Crystal record: Y3P2Bi (P-3m1)

Y3P2Bi was modelled from Y3As2Bi (P-3m1) by rearranging the As and Bi atoms into a pattern of space group P3m1, then replacing As by P.

Structure relaxed by r2SCAN in the program VASP. Also run on that structure: the hybrid HSE06 (VASP). Relaxed separately: PBEsol (VASP) and the machine-learned potential PET-OMat-S.

Computing times, on virtual CPUs of a shared AMD EPYC server
Method | k-points | One run
r2SCAN (VASP) | 9×9×2 | 3.8 min on 6 CPUs
PBEsol (VASP) | 9×9×2 | 2.8 min on 4 CPUs
r2SCAN-L (VASP) | 9×9×2 | 8.9 min on 4 CPUs
HSE06 (VASP) | 8×8×2 | 26 min on 16 CPUs
PET-OMat-S | n/a | under 1 s on 1 CPU
One run is the wall time to compute the 12-atom cell from scratch, at fixed geometry with those k-points, plus any analysis of its bands, orbitals and charges, which differs between methods. HSE06 (VASP) takes its exact exchange from every second k-point along each axis.

The formation energy's elemental references include orthorhombic P. HSE06 tends to make a metal's bands too wide and its moments too large, so a GGA is often nearer to measurement. The density of states is a broadened average over interpolated bands, and can be 20% or more from the value at the Fermi level itself.

The crystal is trigonal (P-3m1). Its primitive cell in POSCAR format:
Y3P2Bi
1.0
4.1204 0 0
-2.0602 3.5684 0
0 0 20.7789
P Bi Y
4 2 6
Direct
0.3333 0.6667 0.4167
0.3333 0.6667 0.9167
0.6667 0.3333 0.0724
0 0 0.761
0.6667 0.3333 0.5893
0 0 0.2441
0 0 0.9933
0 0 0.4928
0.3333 0.6667 0.1462
0.3333 0.6667 0.6872
0.6667 0.3333 0.3406
0.6667 0.3333 0.84

Formation energy (eV/atom): r2SCAN gives −1.603, PBEsol gives −1.417, PET-OMat-S gives −1.378
Volume per atom (Å³): r2SCAN gives 25.46, PBEsol gives 24.42, PET-OMat-S gives 25.36
Bulk modulus (GPa): PET-OMat-S gives 71
Density of states within 0.4 eV of E_F (states/eV per atom): r2SCAN gives 0.20, HSE06 gives 0.16, PBEsol gives 0.29

It has no band gap in r2SCAN, and the states at the Fermi level are mainly Y d and Bi p. It has none in HSE06 either.

At 0 K, PET-OMat-S finds no imaginary vibration in a supercell of 48 atoms.